Relaxed structures: BaSn5

The amount of Sr in BaSn5 was varied, by putting it in place of one Ba atom in cells of 36 and 24 atoms. In each cell the atoms and the lattice relaxed.

Sr substituting for Ba in BaSn5 (P6/mmm), 16.7% Sr, relaxed in r2SCAN (VASP):
{"group": "P6/mmm", "cell": {"a": 9.379, "c": 14.215}, "sites": [["Ba", "1b", 0, 0, 0.5], ["Ba", "2c", "1/3", "2/3", 0], ["Ba", "2d", "1/3", "2/3", 0.5], ["Sn", "2e", 0, 0, 0.2462], ["Sn", "4h", "1/3", "2/3", 0.2492], ["Sn", "12n", 0, 0.3316, 0.1439], ["Sn", "12n", 0, 0.334, 0.3504], ["Sr", "1a", 0, 0, 0]]}

Sr substituting for Ba in BaSn5 (P6/mmm), 16.7% Sr, relaxed in PBEsol (VASP):
{"group": "P6/mmm", "cell": {"a": 9.277, "c": 13.879}, "sites": [["Ba", "1b", 0, 0, 0.5], ["Ba", "2c", "1/3", "2/3", 0], ["Ba", "2d", "1/3", "2/3", 0.5], ["Sn", "2e", 0, 0, 0.2468], ["Sn", "4h", "1/3", "2/3", 0.2491], ["Sn", "12n", 0, 0.3322, 0.1415], ["Sn", "12n", 0, 0.3337, 0.3535], ["Sr", "1a", 0, 0, 0]]}

Sr substituting for Ba in BaSn5 (P6/mmm), 25% Sr, relaxed in r2SCAN (VASP):
{"group": "Fmmm", "cell": {"a": 10.857, "b": 14.251, "c": 18.646}, "sites": [["Ba", "4a", 0, 0, 0], ["Ba", "8d", 0.25, 0, 0.25], ["Sn", "8f", 0.25, 0.25, 0.25], ["Sn", "8h", 0, 0.247, 0.5], ["Sn", "16m", 0, 0.1435, 0.3346], ["Sn", "16m", 0, 0.148, 0.1669], ["Sn", "32p", 0.2493, 0.1455, 0.4168], ["Sr", "4b", 0, 0, 0.5]]}

Sr substituting for Ba in BaSn5 (P6/mmm), 25% Sr, relaxed in PBEsol (VASP):
{"group": "Fmmm", "cell": {"a": 10.728, "b": 13.9, "c": 18.466}, "sites": [["Ba", "4a", 0, 0, 0], ["Ba", "8d", 0.25, 0, 0.25], ["Sn", "8f", 0.25, 0.25, 0.25], ["Sn", "8h", 0, 0.2473, 0.5], ["Sn", "16m", 0, 0.1401, 0.3343], ["Sn", "16m", 0, 0.1455, 0.1668], ["Sn", "32p", 0.2495, 0.1425, 0.4168], ["Sr", "4b", 0, 0, 0.5]]}
